Relaxed structures: Ca2Ir4ZnP3

One point defect at a time was put into Ca2Ir4ZnP3: Zn-on-P antisite (5-fold site); Ca interstitial. The perfect cell has 30 atoms. Its lattice was held, and the atoms relaxed.

A neutral Zn-on-P antisite (5-fold site) in Ca2Ir4ZnP3 (P-4m2), 30-atom cell, relaxed in r2SCAN:
30
Lattice="4.0691 -4.0691 0 4.0691 8.1382 0 0 0 9.8194" pbc="T T T"
Ir 2.035 2.035 0.03
Ir 4.061 -4.026 0.064
Ir 2.068 -2.028 0.09
Ir 6.071 2.028 0.09
Ir 4.077 4.026 0.064
P 2.014 -0.01 1.296
P 2.055 4.079 1.296
P 6.104 4.069 1.327
Ca 4.073 -1.997 2.457
Ca 4.065 1.997 2.457
Ca 4.069 6.104 2.549
Ir 1.964 0.061 3.548
Ir 2.105 4.008 3.548
Ir 6.104 4.069 3.59
P 4.069 0 4.686
P 4.052 -3.896 4.948
Zn 2.198 -1.998 4.866
Zn 5.94 1.998 4.866
P 4.086 3.896 4.948
Zn 2.035 2.035 4.994
Ir 4.069 6.104 5.854
Ir 4.087 -1.658 6.374
Ir 4.051 1.658 6.374
Ca 6.104 4.069 7.243
Ca 1.814 0.015 7.347
Ca 2.255 4.054 7.347
Zn 4.069 6.104 8.368
P 4.032 -2.042 8.615
P 4.106 2.042 8.615
Ir 4.069 0 9.803

A neutral Zn-on-P antisite (5-fold site) in Ca2Ir4ZnP3 (P-4m2), 30-atom cell, relaxed in PBEsol:
30
Lattice="4.0455 -4.0455 0 4.0455 8.091 0 0 0 9.7998" pbc="T T T"
Ir 2.023 2.023 0.027
Ir 4.035 -4.011 0.066
Ir 2.047 -2.019 0.088
Ir 6.044 2.019 0.088
Ir 4.056 4.011 0.066
P 2.004 -0.008 1.291
P 6.068 4.045 1.335
P 2.041 4.053 1.291
Ca 4.042 -1.981 2.446
Ca 4.049 1.981 2.446
Ca 4.045 6.068 2.547
Ir 1.943 0.075 3.54
Ir 2.102 3.971 3.54
Ir 6.068 4.045 3.6
P 4.045 0 4.67
P 4.029 -3.865 4.945
Zn 2.186 -1.972 4.851
Zn 5.905 1.972 4.851
P 4.062 3.865 4.945
Zn 2.023 2.023 4.999
Ir 4.045 6.068 5.84
Ir 4.059 -1.642 6.363
Ir 4.032 1.642 6.363
Ca 6.068 4.045 7.22
Ca 1.799 0.018 7.335
Ca 2.247 4.027 7.335
Zn 4.045 6.068 8.336
P 4.005 -2.034 8.595
P 4.086 2.034 8.595
Ir 4.045 0 9.784

A neutral Ca interstitial in Ca2Ir4ZnP3 (P-4m2), 30-atom cell, relaxed in r2SCAN:
31
Lattice="4.0691 -4.0691 0 4.0691 8.1382 0 0 0 9.8194" pbc="T T T"
Ir 6.167 2.121 0.076
Ir 4.065 4.229 0.168
P 5.927 -0.009 1.226
P 2.17 0.145 1.18
P 6.068 4.116 1.424
Ca 4.416 6.758 2.187
Ca 4.017 -2.233 2.303
Ca 4.066 2.118 2.255
Ca 3.485 4.81 3.231
Ir 5.136 -0.147 3.397
Ir 2.28 0.152 3.497
Ir 6.25 3.91 3.712
Zn 2.085 -1.993 4.764
Zn 2.301 2.363 4.79
P 0.224 -0.011 4.851
Zn 5.885 1.791 4.987
P 3.856 0.081 5.269
P 4.419 3.884 5.375
Ir 4.202 -2.054 6.078
Ir 4.07 6.082 6.097
Ir 4.021 1.984 6.557
Ca 1.958 -0.051 7.298
Ca 6.255 4.094 7.343
Ca 2.093 4.125 7.388
P 4.072 -2.013 8.322
P 4.126 6.155 8.385
P 4.157 2.216 8.705
Ir 4.1 -3.987 9.652
Ir 2.079 -1.975 9.709
Ir 4.072 0.048 9.684
Ir 2.015 2.123 9.706

A neutral Ca interstitial in Ca2Ir4ZnP3 (P-4m2), 30-atom cell, relaxed in PBEsol:
31
Lattice="4.0455 -4.0455 0 4.0455 8.091 0 0 0 9.7998" pbc="T T T"
Ir 6.161 2.159 0.124
Ir 4.057 4.275 0.197
P 2.178 0.154 1.135
P 5.854 0.01 1.23
P 6.043 4.12 1.479
Ca 4.026 2.129 2.242
Ca 4.418 6.727 2.178
Ca 4.011 -2.218 2.271
Ca 3.444 4.82 3.256
Ir 5.089 -0.152 3.395
Ir 2.274 0.169 3.457
Ir 6.218 3.824 3.764
Zn 2.076 -1.993 4.72
P 0.239 -0.045 4.819
Zn 2.326 2.355 4.79
Zn 5.79 1.724 5.039
P 3.804 0.057 5.252
P 4.35 3.757 5.358
Ir 4.191 -2.07 6.039
Ir 4.039 5.994 6.058
Ir 3.946 1.877 6.67
Ca 1.902 -0.116 7.251
Ca 6.213 4.055 7.296
Ca 2.115 4.089 7.371
P 4.051 -2.005 8.285
P 4.099 6.119 8.354
P 4.182 2.339 8.763
Ir 4.058 0.128 9.55
Ir 0.049 0.096 9.615
Ir 2.087 -1.942 9.679
Ir 2.008 2.156 9.657
